Trigonal PtCoPd6 from first principles

This crystal was modelled from MnCoNi6 (R-3m; itself made from Ni3Fe by substitution) by replacing Mn by Pt, then replacing Ni by Pd.

How was it computed?
PBEsol: plane-wave DFT (our DFT code), gave the structure
PET-OMat-S: machine-learned potential, relaxed for itself
PBE: plane-wave DFT (VASP), at the PBEsol geometry

Computing times, on virtual CPUs of a shared Intel Xeon (Granite Rapids) server
Method | k-points | One run
PBEsol (our DFT code) | 10×10×10 | 1.7 min on 6 CPUs
PBE (VASP) | 10×10×10 | not given
PET-OMat-S | n/a | under 1 s on 1 CPU
One run is the wall time to compute the 8-atom cell from scratch, at fixed geometry with those k-points, plus any analysis of its bands, orbitals and charges, which differs between methods.

A machine-learned potential finds that this structure, once disturbed, distorts and gains at least 82 meV per atom. The density of states is a broadened average over interpolated bands, and can be 20% or more from the value at the Fermi level itself. Bulk PtCoPd6 was computed with parallel spins. At its relaxed geometry under PBEsol, the lower of two antiparallel starts ends within 15 meV per magnetic atom, so the true order is left open.

Where are the atoms?
data_PtCoPd6
_symmetry_space_group_name_H-M 'R-3m'
_symmetry_Int_Tables_number 166
_cell_length_a 4.33
_cell_length_b 4.33
_cell_length_c 21.22
_cell_angle_alpha 90
_cell_angle_beta 90
_cell_angle_gamma 120
loop_
_atom_site_label
_atom_site_fract_x
_atom_site_fract_y
_atom_site_fract_z
Pt1 0 0 0
Co1 0 0 0.5
Pd1 0 0 0.1277
Pd2 0 0 0.3785
Pd3 0 0 0.2511

What is known of its stability?
At 0 K, PET-OMat-S finds it unstable against strain.

What does the calculation predict?
Spin moment per atom (μB): PBEsol gives 0.37, PBE gives 0.37
Volume per atom (Å³): PBEsol gives 14.36, PET-OMat-S gives 15.05
Density of states at E_F (states/eV per atom): PBEsol gives 1.39, PBE gives 1.26

It has no band gap in PBEsol, and the states at the Fermi level are mainly Pd d and Co d.